Pd3CdZn2 (P4/mmm)

Pd3CdZn2 was derived from Pd3AgZn2 (P4/mmm) by replacing Ag by Cd.

Structure relaxed by r2SCAN in our DFT code. Relaxed separately: PBEsol (our DFT code).

Computing times, on virtual CPUs of a shared AMD EPYC server
Method | k-points | One run
r2SCAN (our DFT code) | 14×14×4 | 59 s on 1 CPU
PBEsol (our DFT code) | 14×14×4 | 30 s on 1 CPU
MS2 (GPAW) | 14×14×4 | not given
HSE06 (our DFT code) | 11×11×3 | 43 s on 4 CPUs
HSE12s+SOC (our DFT code) | 11×11×3 | 89 s on 16 CPUs
One run is the wall time to compute the 6-atom cell from scratch, at fixed geometry with those k-points, plus any analysis of its bands, orbitals and charges, which differs between methods.

The plasma energy is the unscreened one, from the bands' slopes on the Fermi surface, which was sampled on a fine grid of its own, and not on the k-mesh. It is not the plasmon's energy, which is shifted by transitions between bands. Among metals that have been measured, Drude fits to optical data mostly come within 10% of such values for simple and noble metals. They are up to about 40% lower for transition metals and their compounds, and lower still for strongly correlated ones. The mean over directions is a root mean square. The resistivity is only the part that phonons cause in a perfect, ordered crystal, by the Boltzmann equation with harmonic phonons and no thermal expansion. In tests, half of 74 compounds measured 1.1 to 2 times r2SCAN's value, or 1.2 to 2.1 times PBEsol's, in part from their defects. A quarter measured more, carbides often several times as much, and a few about a third less than was computed. The mean over directions is the inverse of the mean conductivity, and is near a polycrystal's value.

The crystal is tetragonal, P4/mmm (No. 123), with a = 2.947 Å, c = 10.288 Å. Its sites are Zn 2h (1/2, 1/2, 0.1570); Pd 1a (0, 0, 0), 2g (0, 0, 0.3089); Cd 1d (1/2, 1/2, 1/2).

At 0 K, r2SCAN finds no imaginary vibration in a supercell of 192 atoms.

Method | Formation energy (eV/atom) | Volume per atom (Å³) | Resistivity from phonons at 300 K (mean over directions), in μΩ cm | Drude plasma energy (mean over directions), in eV
r2SCAN | −0.556 | 14.89 | 3.88 | 6.81
PBEsol | −0.532 | 14.60 | 3.75 | 6.71

It has no band gap in r2SCAN. It has none in HSE06 or HSE12s+SOC either.